Relaxed structures: Cr3GaN

A uniaxial stress strained Cr3GaN along [111]. Positive strain is tensile. Indices refer to the conventional cell of the ordered crystal (Pm-3m). The atoms and the rest of the lattice relaxed, so that the only stress is the imposed one.

Cr3GaN (Pm-3m), -1.5% uniaxial strain along [111], relaxed in PBE (VASP):
{"group": "R-3m", "cell": {"a": 5.434, "c": 6.521}, "sites": [["Cr", "9e", 0, 0.5, 0], ["Ga", "3a", 0, 0, 0], ["N", "3b", 0, 0, 0.5]]}

Cr3GaN (Pm-3m), +1.5% uniaxial strain along [111], relaxed in PBE (VASP):
{"group": "R-3m", "cell": {"a": 5.378, "c": 6.719}, "sites": [["Cr", "9e", 0, 0.5, 0], ["Ga", "3a", 0, 0, 0], ["N", "3b", 0, 0, 0.5]]}

Cr3GaN (Pm-3m), +3% uniaxial strain along [111], relaxed in PBE (VASP):
{"group": "R-3m", "cell": {"a": 5.353, "c": 6.818}, "sites": [["Cr", "9e", 0, 0.5, 0], ["Ga", "3a", 0, 0, 0], ["N", "3b", 0, 0, 0.5]]}

Cr3GaN (Pm-3m), +3% uniaxial strain along [111], other dimensions held, relaxed in PBE (VASP):
{"group": "R-3m", "cell": {"a": 5.405, "c": 6.818}, "sites": [["Cr", "9e", 0, 0.5, 0], ["Ga", "3a", 0, 0, 0], ["N", "3b", 0, 0, 0.5]]}
